Computed properties of AgGd2Ge2 (P4/mbm)

This crystal was derived from MgY2Ge2 (P4/mbm) by replacing Mg by Ag, then replacing Y by Gd.

Structure relaxed by PBE in the program VASP. Also run on that structure: r2SCAN (VASP). Relaxed separately: the machine-learned potential PET-OMat-S.

Computing times, on virtual CPUs of a shared server
Method | k-points | One run
PBE (VASP) | 4×4×7 | 13 min on 16 CPUs
r2SCAN (VASP) | 4×4×7 | 16 min on 12 CPUs
PET-OMat-S | n/a | under 1 s on 1 CPU
One run is the wall time to compute the 10-atom cell from scratch, at fixed geometry with those k-points, plus any analysis of its bands, orbitals and charges, which differs between methods.

The density of states is a broadened average over interpolated bands, and can be 20% or more from the value at the Fermi level itself. PBE: Without U the 4f levels lie too near the Fermi level. r2SCAN: Without U the 4f levels lie too near the Fermi level. The spins were started parallel, and another order may lie lower.

Property | Method and value
Formation energy (eV/atom) | PBE gives −0.705, PET-OMat-S gives −0.705
Spin moment per atom (μB) | PBE gives 2.87, r2SCAN gives 2.90
Volume per atom (Å³) | PBE gives 22.52, PET-OMat-S gives 22.55
Bulk modulus (GPa) | PET-OMat-S gives 69
Density of states at E_F (states/eV per atom) | PBE gives 0.50, r2SCAN gives 0.37

It has no band gap in PBE.

At 0 K, PET-OMat-S finds it unstable, with imaginary vibration in a supercell of 20 atoms (down to 29i cm⁻¹).

data_AgGd2Ge2
_symmetry_space_group_name_H-M 'P4/mbm'
_symmetry_Int_Tables_number 127
_cell_length_a 7.225
_cell_length_b 7.225
_cell_length_c 4.314
_cell_angle_alpha 90
_cell_angle_beta 90
_cell_angle_gamma 90
loop_
_atom_site_label
_atom_site_fract_x
_atom_site_fract_y
_atom_site_fract_z
Ag1 0 0 0
Ge1 0.1258 0.3742 0
Gd1 0.3245 0.1755 0.5